Monoclinic Cs3Nb2S11 from first principles

Cs3Nb2S11 was built from K3Nb2S11 (C2/c) by replacing K by Cs.

Method
PBEsol: plane-wave DFT (our DFT code), gave the structure
HSE06: hybrid DFT (our DFT code), at the PBEsol geometry
PET-OMAD-S: machine-learned potential, relaxed for itself

Computing times, on virtual CPUs of a shared AMD EPYC server
Method | k-points | One run
PBEsol (our DFT code) | 3×2×3 | 88 s on 8 CPUs
r2SCAN (VASP) | 3×2×3 | not given
mTASK (VASP) | 3×2×3 | not given
DSH (our DFT code) | 2×1×2 | 2.6 min on 8 CPUs
HSE06 (our DFT code) | 2×2×2 | 85 s on 12 CPUs
PET-OMAD-S | n/a | under 1 s on 1 CPU
One run is the wall time to compute the 64-atom cell from scratch, at fixed geometry with those k-points, plus any analysis of its bands, orbitals and charges, which differs between methods. One run of DSH (our DFT code) leaves out the run for its permittivity. Semilocal runs correct the energies, forces and stresses of HSE06 (our DFT code) for a coarse k-mesh, and a single run's time leaves them out.

The formation energy's elemental references include the S8 molecule. The HSE06 k-mesh is coarse, which can put its gap about 0.05 eV off.

Structure
The crystal is monoclinic, C2/c (No. 15), with a = 36.383 Å, b = 8.293 Å, c = 12.712 Å, β = 98.8°. Its sites are S 8f (0.1643, 0.077, 0.0408), 8f (0.0539, 0.685, 0.0645), 8f (0.1321, 0.564, 0.0411), 8f (0.0466, 0.011, 0.3531), 8f (0.2347, 0.143, 0.5021), 8f (0.3166, 0.025, 0.5096), 8f (0.0436, 0.439, 0.4216), 8f (0.1195, 0.049, 0.5826), 8f (0.1428, 0.131, 0.3588), 8f (0.1120, 0.312, 0.2727), 8f (0.3024, 0.263, 0.2569); Cs 8f (0.3869, 0.218, 0.1752), 8f (0.2104, 0.345, 0.2450), 8f (0.0341, 0.196, 0.0907); Nb 8f (0.0857, 0.205, 0.4225), 8f (0.1766, 0.214, 0.5702).

Properties
Property | Method and value
Band gap (eV) | PBEsol gives 1.49, HSE06 gives 2.42
Formation energy (eV/atom) | PBEsol gives −0.932, PET-OMAD-S gives −0.924
Volume per atom (Å³) | PBEsol gives 29.62, PET-OMAD-S gives 29.79
Bulk modulus (GPa) | PBEsol gives 11, PET-OMAD-S gives 10

In PBEsol the gap is nearly direct; the valence edge is mainly S p; the conduction edge is mainly Nb d and S p. The hybrid DSH in our DFT code disagrees on the band gap, giving 3.26 eV.

Stability
At 0 K, PBEsol finds no imaginary vibration at the zone centre.